Relaxed structures: C6F8O4

Hydrostatic pressure was applied to C6F8O4. The atoms and the lattice relaxed at each pressure.

C6F8O4 (P-1), relaxed in vdW-DF3-opt2 (Quantum ESPRESSO):
{"group": "P-1", "cell": {"a": 4.414, "b": 5.177, "c": 9.86, "alpha": 105.11, "beta": 98.54, "gamma": 96.31}, "sites": [["C", "2i", 0.0277, 0.7074, 0.8346], ["C", "2i", 0.064, 0.1303, 0.0346], ["C", "2i", 0.1287, 0.7195, 0.3408], ["F", "2i", 0.1647, 0.2436, 0.6482], ["F", "2i", 0.248, 0.6224, 0.4474], ["F", "2i", 0.2884, 0.2542, 0.9846], ["F", "2i", 0.2954, 0.9598, 0.3517], ["O", "2i", 0.1498, 0.5485, 0.2081], ["O", "2i", 0.2248, 0.7854, 0.7757]]}

C6F8O4 (P-1), relaxed in HSE06+D3(BJ) (our DFT code):
{"group": "P-1", "cell": {"a": 4.556, "b": 5.572, "c": 9.856, "alpha": 101.44, "beta": 99.33, "gamma": 98.84}, "sites": [["C", "2i", 0.026, 0.091, 0.9655], ["C", "2i", 0.1834, 0.8883, 0.162], ["C", "2i", 0.2071, 0.6435, 0.3319], ["F", "2i", 0.0531, 0.4331, 0.3461], ["F", "2i", 0.2022, 0.825, 0.4392], ["F", "2i", 0.2733, 0.264, 0.0091], ["F", "2i", 0.4897, 0.6193, 0.33], ["O", "2i", 0.0645, 0.6855, 0.2063], ["O", "2i", 0.4171, 0.0268, 0.2158]]}

C6F8O4 (P-1), at 1.5 GPa, relaxed in rVV10 (our DFT code) (doubtful):
{"group": "P-1", "cell": {"a": 4.322, "b": 4.963, "c": 9.461, "alpha": 103.35, "beta": 96.33, "gamma": 94.76}, "sites": [["C", "2i", 0.0292, 0.6939, 0.8338], ["C", "2i", 0.068, 0.1309, 0.0327], ["C", "2i", 0.1371, 0.7355, 0.3433], ["F", "2i", 0.1598, 0.2172, 0.6387], ["F", "2i", 0.2587, 0.6281, 0.4521], ["F", "2i", 0.3026, 0.9796, 0.3478], ["F", "2i", 0.3046, 0.2439, 0.9764], ["O", "2i", 0.1608, 0.5597, 0.2065], ["O", "2i", 0.2397, 0.7608, 0.7712]]}

C6F8O4 (P-1), at 1.5 GPa, relaxed in vdW-DF3-opt2 (Quantum ESPRESSO):
{"group": "P-1", "cell": {"a": 4.31, "b": 4.95, "c": 9.456, "alpha": 103.5, "beta": 96.49, "gamma": 94.73}, "sites": [["C", "2i", 0.0287, 0.6928, 0.8341], ["C", "2i", 0.0682, 0.1315, 0.0326], ["C", "2i", 0.1354, 0.7358, 0.3426], ["F", "2i", 0.1625, 0.2181, 0.6401], ["F", "2i", 0.2568, 0.6279, 0.4514], ["F", "2i", 0.3003, 0.9814, 0.3485], ["F", "2i", 0.3045, 0.2445, 0.9762], ["O", "2i", 0.1606, 0.5611, 0.2061], ["O", "2i", 0.2394, 0.7601, 0.7715]]}

C6F8O4 (P-1), at 1.5 GPa, relaxed in r2SCAN+D3(BJ) (our DFT code):
{"group": "P-1", "cell": {"a": 4.287, "b": 4.913, "c": 9.606, "alpha": 104.08, "beta": 96.97, "gamma": 94.97}, "sites": [["C", "2i", 0.0272, 0.6962, 0.8331], ["C", "2i", 0.0678, 0.1323, 0.0336], ["C", "2i", 0.1342, 0.7328, 0.3445], ["F", "2i", 0.1613, 0.2233, 0.64], ["F", "2i", 0.2537, 0.6221, 0.4485], ["F", "2i", 0.2993, 0.2513, 0.9807], ["F", "2i", 0.3, 0.9776, 0.3535], ["O", "2i", 0.1577, 0.5596, 0.2092], ["O", "2i", 0.2337, 0.7703, 0.7726]]}

C6F8O4 (P-1), at 1.5 GPa, relaxed in HSE06+D3(BJ) (our DFT code):
{"group": "P-1", "cell": {"a": 4.356, "b": 5.04, "c": 9.796, "alpha": 104.88, "beta": 97.59, "gamma": 96.14}, "sites": [["C", "2i", 0.0258, 0.7046, 0.8334], ["C", "2i", 0.0661, 0.1307, 0.034], ["C", "2i", 0.1341, 0.7213, 0.3424], ["F", "2i", 0.1548, 0.2383, 0.6438], ["F", "2i", 0.2513, 0.6184, 0.445], ["F", "2i", 0.2897, 0.2546, 0.9844], ["F", "2i", 0.3011, 0.9603, 0.352], ["O", "2i", 0.1522, 0.5492, 0.2098], ["O", "2i", 0.2249, 0.7837, 0.7752]]}

C6F8O4 (P-1), at 1.5 GPa, relaxed in PBEsol+D3 (SIESTA):
{"group": "P-1", "cell": {"a": 4.266, "b": 5.007, "c": 9.081, "alpha": 102.63, "beta": 94.92, "gamma": 94.99}, "sites": [["C", "2i", 0.0229, 0.6833, 0.8333], ["C", "2i", 0.0759, 0.1308, 0.0303], ["C", "2i", 0.1439, 0.7413, 0.3394], ["F", "2i", 0.1552, 0.2091, 0.6402], ["F", "2i", 0.2639, 0.6367, 0.4535], ["F", "2i", 0.3135, 0.9797, 0.3387], ["F", "2i", 0.3216, 0.2267, 0.9673], ["O", "2i", 0.17, 0.5642, 0.1993], ["O", "2i", 0.2403, 0.7427, 0.7637]]}

C6F8O4 (P-1), at 3 GPa, relaxed in vdW-DF3-opt2 (Quantum ESPRESSO):
{"group": "P-1", "cell": {"a": 4.245, "b": 4.853, "c": 9.212, "alpha": 102.56, "beta": 95.73, "gamma": 94.07}, "sites": [["C", "2i", 0.0297, 0.6854, 0.8346], ["C", "2i", 0.0705, 0.1319, 0.0314], ["C", "2i", 0.1367, 0.7434, 0.3429], ["F", "2i", 0.1656, 0.2083, 0.638], ["F", "2i", 0.2598, 0.6318, 0.4543], ["F", "2i", 0.3, 0.9924, 0.3464], ["F", "2i", 0.3135, 0.2391, 0.9714], ["O", "2i", 0.1657, 0.5672, 0.2044], ["O", "2i", 0.2482, 0.7472, 0.7704]]}

C6F8O4 (P-1), at 3 GPa, relaxed in r2SCAN+D3(BJ) (our DFT code):
{"group": "P-1", "cell": {"a": 4.219, "b": 4.844, "c": 9.28, "alpha": 103.06, "beta": 96.11, "gamma": 94.41}, "sites": [["C", "2i", 0.0277, 0.688, 0.8336], ["C", "2i", 0.0707, 0.1321, 0.0319], ["C", "2i", 0.1365, 0.7409, 0.3443], ["F", "2i", 0.1634, 0.2129, 0.6382], ["F", "2i", 0.2581, 0.6289, 0.4523], ["F", "2i", 0.3009, 0.987, 0.3496], ["F", "2i", 0.3096, 0.2425, 0.9742], ["O", "2i", 0.1634, 0.5653, 0.2064], ["O", "2i", 0.2421, 0.7545, 0.7701]]}

C6F8O4 (P-1), at 3 GPa, relaxed in HSE06+D3(BJ) (our DFT code):
{"group": "P-1", "cell": {"a": 4.272, "b": 4.95, "c": 9.373, "alpha": 103.67, "beta": 96.36, "gamma": 95.23}, "sites": [["C", "2i", 0.0259, 0.694, 0.8333], ["C", "2i", 0.0697, 0.1302, 0.032], ["C", "2i", 0.1384, 0.7317, 0.3426], ["F", "2i", 0.1549, 0.2232, 0.6399], ["F", "2i", 0.2585, 0.6267, 0.4497], ["F", "2i", 0.3029, 0.2425, 0.9764], ["F", "2i", 0.304, 0.9711, 0.3472], ["O", "2i", 0.1592, 0.5564, 0.2064], ["O", "2i", 0.234, 0.7631, 0.7705]]}

C6F8O4 (P-1), at 3 GPa, relaxed in PBEsol+D3 (SIESTA):
{"group": "P-1", "cell": {"a": 4.221, "b": 4.873, "c": 8.909, "alpha": 101.73, "beta": 94.29, "gamma": 93.92}, "sites": [["C", "2i", 0.0254, 0.6756, 0.8342], ["C", "2i", 0.077, 0.1319, 0.0291], ["C", "2i", 0.1439, 0.7491, 0.3406], ["F", "2i", 0.1581, 0.1975, 0.6369], ["F", "2i", 0.2654, 0.6373, 0.4557], ["F", "2i", 0.3112, 0.9923, 0.3386], ["F", "2i", 0.3265, 0.2239, 0.9633], ["O", "2i", 0.1736, 0.5709, 0.1987], ["O", "2i", 0.2507, 0.7298, 0.7647]]}

C6F8O4 (P-1), at 4.5 GPa, relaxed in rVV10 (our DFT code) (doubtful):
{"group": "P-1", "cell": {"a": 4.21, "b": 4.795, "c": 9.085, "alpha": 101.82, "beta": 95.19, "gamma": 93.72}, "sites": [["C", "2i", 0.0307, 0.6823, 0.8347], ["C", "2i", 0.0718, 0.132, 0.0308], ["C", "2i", 0.1384, 0.7477, 0.3442], ["F", "2i", 0.1665, 0.2026, 0.6355], ["F", "2i", 0.2625, 0.6335, 0.4571], ["F", "2i", 0.3011, 0.9985, 0.3456], ["F", "2i", 0.3189, 0.2368, 0.9689], ["O", "2i", 0.1695, 0.5699, 0.2044], ["O", "2i", 0.2543, 0.7408, 0.7699]]}

C6F8O4 (P-1), at 4.5 GPa, relaxed in vdW-DF3-opt2 (Quantum ESPRESSO):
{"group": "P-1", "cell": {"a": 4.195, "b": 4.777, "c": 9.064, "alpha": 101.91, "beta": 95.33, "gamma": 93.64}, "sites": [["C", "2i", 0.0304, 0.6807, 0.835], ["C", "2i", 0.0721, 0.1326, 0.0306], ["C", "2i", 0.1365, 0.7486, 0.3435], ["F", "2i", 0.1696, 0.2026, 0.6368], ["F", "2i", 0.2608, 0.634, 0.4565], ["F", "2i", 0.2983, 0.0012, 0.346], ["F", "2i", 0.3194, 0.2369, 0.9685], ["O", "2i", 0.1691, 0.5717, 0.2038], ["O", "2i", 0.2546, 0.7396, 0.7702]]}

C6F8O4 (P-1), at 4.5 GPa, relaxed in r2SCAN+D3(BJ) (our DFT code):
{"group": "P-1", "cell": {"a": 4.167, "b": 4.765, "c": 9.131, "alpha": 102.37, "beta": 95.77, "gamma": 94.03}, "sites": [["C", "2i", 0.0286, 0.6834, 0.8339], ["C", "2i", 0.0722, 0.1329, 0.0312], ["C", "2i", 0.1363, 0.7463, 0.345], ["F", "2i", 0.1676, 0.2075, 0.6371], ["F", "2i", 0.2592, 0.6311, 0.4546], ["F", "2i", 0.2994, 0.9961, 0.3494], ["F", "2i", 0.3154, 0.241, 0.9715], ["O", "2i", 0.1669, 0.5701, 0.2059], ["O", "2i", 0.2489, 0.7476, 0.77]]}

C6F8O4 (P-1), at 4.5 GPa, relaxed in HSE06+D3(BJ) (our DFT code):
{"group": "P-1", "cell": {"a": 4.213, "b": 4.841, "c": 9.199, "alpha": 102.89, "beta": 95.68, "gamma": 94.53}, "sites": [["C", "2i", 0.0271, 0.6874, 0.8336], ["C", "2i", 0.0715, 0.1311, 0.0311], ["C", "2i", 0.1394, 0.7391, 0.3435], ["F", "2i", 0.1577, 0.2134, 0.6374], ["F", "2i", 0.2609, 0.6291, 0.4517], ["F", "2i", 0.3037, 0.9824, 0.3465], ["F", "2i", 0.31, 0.2395, 0.9727], ["O", "2i", 0.1635, 0.5626, 0.2056], ["O", "2i", 0.2423, 0.7524, 0.7699]]}

C6F8O4 (P-1), at 4.5 GPa, relaxed in PBEsol+D3 (SIESTA):
{"group": "P-1", "cell": {"a": 4.175, "b": 4.788, "c": 8.809, "alpha": 101.14, "beta": 94.12, "gamma": 93.46}, "sites": [["C", "2i", 0.0266, 0.6716, 0.8347], ["C", "2i", 0.078, 0.1329, 0.0285], ["C", "2i", 0.1429, 0.7535, 0.3419], ["F", "2i", 0.1628, 0.1928, 0.6356], ["F", "2i", 0.2656, 0.6374, 0.4577], ["F", "2i", 0.3091, 0.0009, 0.3398], ["F", "2i", 0.3304, 0.2244, 0.9612], ["O", "2i", 0.1763, 0.5752, 0.1991], ["O", "2i", 0.2572, 0.7243, 0.7655]]}

C6F8O4 (P-1), at 6 GPa, relaxed in rVV10 (our DFT code):
{"group": "P-1", "cell": {"a": 4.168, "b": 4.734, "c": 8.991, "alpha": 101.32, "beta": 95.13, "gamma": 93.54}, "sites": [["C", "2i", 0.0311, 0.6796, 0.8349], ["C", "2i", 0.073, 0.1328, 0.0304], ["C", "2i", 0.1371, 0.7512, 0.345], ["F", "2i", 0.1715, 0.2004, 0.6354], ["F", "2i", 0.2619, 0.6349, 0.4592], ["F", "2i", 0.2986, 0.0058, 0.3464], ["F", "2i", 0.3229, 0.2372, 0.9673], ["O", "2i", 0.1721, 0.5734, 0.2046], ["O", "2i", 0.2591, 0.7375, 0.7704]]}

C6F8O4 (P-1), at 6 GPa, relaxed in vdW-DF3-opt2 (Quantum ESPRESSO):
{"group": "P-1", "cell": {"a": 4.153, "b": 4.714, "c": 8.968, "alpha": 101.4, "beta": 95.22, "gamma": 93.41}, "sites": [["C", "2i", 0.031, 0.6777, 0.8353], ["C", "2i", 0.0733, 0.1334, 0.0302], ["C", "2i", 0.1353, 0.7524, 0.3443], ["F", "2i", 0.1746, 0.1998, 0.6366], ["F", "2i", 0.2603, 0.6356, 0.4587], ["F", "2i", 0.2958, 0.0088, 0.3467], ["F", "2i", 0.3234, 0.2371, 0.9668], ["O", "2i", 0.1718, 0.5753, 0.2041], ["O", "2i", 0.2597, 0.7358, 0.7707]]}

C6F8O4 (P-1), at 6 GPa, relaxed in r2SCAN+D3(BJ) (our DFT code):
{"group": "P-1", "cell": {"a": 4.127, "b": 4.698, "c": 9.027, "alpha": 101.84, "beta": 95.57, "gamma": 93.75}, "sites": [["C", "2i", 0.0293, 0.68, 0.8342], ["C", "2i", 0.0735, 0.1336, 0.0308], ["C", "2i", 0.1353, 0.7506, 0.3457], ["F", "2i", 0.1719, 0.2037, 0.6365], ["F", "2i", 0.2592, 0.6329, 0.4566], ["F", "2i", 0.2971, 0.0041, 0.3497], ["F", "2i", 0.3199, 0.2406, 0.9697], ["O", "2i", 0.1695, 0.5741, 0.2059], ["O", "2i", 0.2543, 0.7429, 0.7703]]}

C6F8O4 (P-1), at 6 GPa, relaxed in HSE06+D3(BJ) (our DFT code):
{"group": "P-1", "cell": {"a": 4.168, "b": 4.774, "c": 9.049, "alpha": 102.28, "beta": 95.32, "gamma": 94.11}, "sites": [["C", "2i", 0.0278, 0.6827, 0.834], ["C", "2i", 0.073, 0.1315, 0.0303], ["C", "2i", 0.1393, 0.7442, 0.3439], ["F", "2i", 0.1611, 0.2076, 0.6363], ["F", "2i", 0.262, 0.6314, 0.4538], ["F", "2i", 0.3025, 0.9903, 0.3458], ["F", "2i", 0.3156, 0.2369, 0.9699], ["O", "2i", 0.1663, 0.5671, 0.2048], ["O", "2i", 0.2481, 0.7448, 0.7695]]}

C6F8O4 (P-1), at 6 GPa, relaxed in PBEsol+D3 (SIESTA):
{"group": "P-1", "cell": {"a": 4.142, "b": 4.721, "c": 8.724, "alpha": 100.58, "beta": 94.13, "gamma": 93.17}, "sites": [["C", "2i", 0.0274, 0.6689, 0.8352], ["C", "2i", 0.0789, 0.1337, 0.0281], ["C", "2i", 0.1418, 0.7567, 0.3428], ["F", "2i", 0.1667, 0.1903, 0.6349], ["F", "2i", 0.2658, 0.6375, 0.4597], ["F", "2i", 0.3063, 0.0081, 0.3408], ["F", "2i", 0.3335, 0.225, 0.96], ["O", "2i", 0.1784, 0.5786, 0.1994], ["O", "2i", 0.262, 0.7208, 0.7665]]}
